Relaxed structures: Rb2LaBiS4

Hydrostatic pressure was applied to Rb2LaBiS4. The atoms and the lattice relaxed at each pressure.

Rb2LaBiS4 (P2/m), relaxed in HSE06 (VASP):
{"group": "P2/m", "cell": {"a": 7.321, "b": 4.234, "c": 8.055, "beta": 107.64}, "sites": [["Bi", "1g", 0.5, 0, 0.5], ["La", "1f", 0, 0.5, 0.5], ["Rb", "1a", 0, 0, 0], ["Rb", "1e", 0.5, 0.5, 0], ["S", "2m", 0.2374, 0, 0.6992], ["S", "2n", 0.271, 0.5, 0.3012]]}

Rb2LaBiS4 (P2/m), relaxed in PBEsol (GPAW):
{"group": "P2/m", "cell": {"a": 7.265, "b": 4.2, "c": 7.949, "beta": 107.73}, "sites": [["Bi", "1g", 0.5, 0, 0.5], ["La", "1f", 0, 0.5, 0.5], ["Rb", "1a", 0, 0, 0], ["Rb", "1e", 0.5, 0.5, 0], ["S", "2m", 0.237, 0, 0.7011], ["S", "2n", 0.269, 0.5, 0.2983]]}

Rb2LaBiS4 (P2/m), at 1 GPa, relaxed in HSE06 (VASP):
{"group": "P2/m", "cell": {"a": 7.27, "b": 4.204, "c": 7.981, "beta": 107.67}, "sites": [["Bi", "1g", 0.5, 0, 0.5], ["La", "1f", 0, 0.5, 0.5], ["Rb", "1a", 0, 0, 0], ["Rb", "1e", 0.5, 0.5, 0], ["S", "2m", 0.2382, 0, 0.7013], ["S", "2n", 0.2704, 0.5, 0.2991]]}

Rb2LaBiS4 (P2/m), at 1 GPa, relaxed in PBEsol (GPAW):
{"group": "P2/m", "cell": {"a": 7.216, "b": 4.171, "c": 7.879, "beta": 107.76}, "sites": [["Bi", "1g", 0.5, 0, 0.5], ["La", "1f", 0, 0.5, 0.5], ["Rb", "1a", 0, 0, 0], ["Rb", "1e", 0.5, 0.5, 0], ["S", "2m", 0.2377, 0, 0.7033], ["S", "2n", 0.2683, 0.5, 0.2963]]}

Rb2LaBiS4 (P2/m), at 2 GPa, relaxed in HSE06 (VASP):
{"group": "P2/m", "cell": {"a": 7.225, "b": 4.176, "c": 7.917, "beta": 107.7}, "sites": [["Bi", "1g", 0.5, 0, 0.5], ["La", "1f", 0, 0.5, 0.5], ["Rb", "1a", 0, 0, 0], ["Rb", "1e", 0.5, 0.5, 0], ["S", "2m", 0.2388, 0, 0.7031], ["S", "2n", 0.2698, 0.5, 0.2974]]}

Rb2LaBiS4 (P2/m), at 2 GPa, relaxed in PBEsol (GPAW):
{"group": "P2/m", "cell": {"a": 7.171, "b": 4.144, "c": 7.817, "beta": 107.77}, "sites": [["Bi", "1g", 0.5, 0, 0.5], ["La", "1f", 0, 0.5, 0.5], ["Rb", "1a", 0, 0, 0], ["Rb", "1e", 0.5, 0.5, 0], ["S", "2m", 0.2383, 0, 0.7051], ["S", "2n", 0.2677, 0.5, 0.2945]]}

Rb2LaBiS4 (P2/m), at 2 GPa, relaxed in r2SCAN (VASP):
{"group": "P2/m", "cell": {"a": 7.237, "b": 4.185, "c": 7.921, "beta": 107.73}, "sites": [["Bi", "1g", 0.5, 0, 0.5], ["La", "1f", 0, 0.5, 0.5], ["Rb", "1a", 0, 0, 0], ["Rb", "1e", 0.5, 0.5, 0], ["S", "2m", 0.2386, 0, 0.7042], ["S", "2n", 0.2688, 0.5, 0.2959]]}
